Relaxed structures: MgCdHgTe3

In MgCdHgTe3, every Te atom was replaced by S or Se. Each began in the structure of MgCdHgTe3, and the atoms and the lattice relaxed within its symmetry.

MgCdHgTe3 (P-4m2), relaxed in PBEsol (our DFT code):
{"group": "P-4m2", "cell": {"a": 4.595, "c": 19.318}, "sites": [["Cd", "2e", 0, 0, 0.332], ["Hg", "1a", 0, 0, 0], ["Hg", "1c", 0.5, 0.5, 0.5], ["Mg", "2f", 0.5, 0.5, 0.1661], ["Te", "2g", 0, 0.5, 0.2478], ["Te", "2g", 0, 0.5, 0.5844], ["Te", "2g", 0, 0.5, 0.9154]]}

MgCdHgTe3 (P-4m2), relaxed in LDA (VASP):
{"group": "P-4m2", "cell": {"a": 4.554, "c": 19.13}, "sites": [["Cd", "2e", 0, 0, 0.332], ["Hg", "1a", 0, 0, 0], ["Hg", "1c", 0.5, 0.5, 0.5], ["Mg", "2f", 0.5, 0.5, 0.1662], ["Te", "2g", 0, 0.5, 0.2479], ["Te", "2g", 0, 0.5, 0.5845], ["Te", "2g", 0, 0.5, 0.9152]]}

MgCdHgS3 (P-4m2), relaxed in PBEsol (our DFT code):
{"group": "P-4m2", "cell": {"a": 4.11, "c": 17.155}, "sites": [["Cd", "2e", 0, 0, 0.328], ["Hg", "1a", 0, 0, 0], ["Hg", "1c", 0.5, 0.5, 0.5], ["Mg", "2f", 0.5, 0.5, 0.1646], ["S", "2g", 0, 0.5, 0.2427], ["S", "2g", 0, 0.5, 0.587], ["S", "2g", 0, 0.5, 0.913]]}

MgCdHgSe3 (P-4m2), relaxed in PBEsol (our DFT code):
{"group": "P-4m2", "cell": {"a": 4.299, "c": 17.968}, "sites": [["Cd", "2e", 0, 0, 0.3291], ["Hg", "1a", 0, 0, 0], ["Hg", "1c", 0.5, 0.5, 0.5], ["Mg", "2f", 0.5, 0.5, 0.1651], ["Se", "2g", 0, 0.5, 0.2441], ["Se", "2g", 0, 0.5, 0.5864], ["Se", "2g", 0, 0.5, 0.9135]]}

MgCdHgSe3 (P-4m2), relaxed in LDA (VASP):
{"group": "P-4m2", "cell": {"a": 4.263, "c": 17.791}, "sites": [["Cd", "2e", 0, 0, 0.3288], ["Hg", "1a", 0, 0, 0], ["Hg", "1c", 0.5, 0.5, 0.5], ["Mg", "2f", 0.5, 0.5, 0.1651], ["Se", "2g", 0, 0.5, 0.2439], ["Se", "2g", 0, 0.5, 0.5866], ["Se", "2g", 0, 0.5, 0.9132]]}
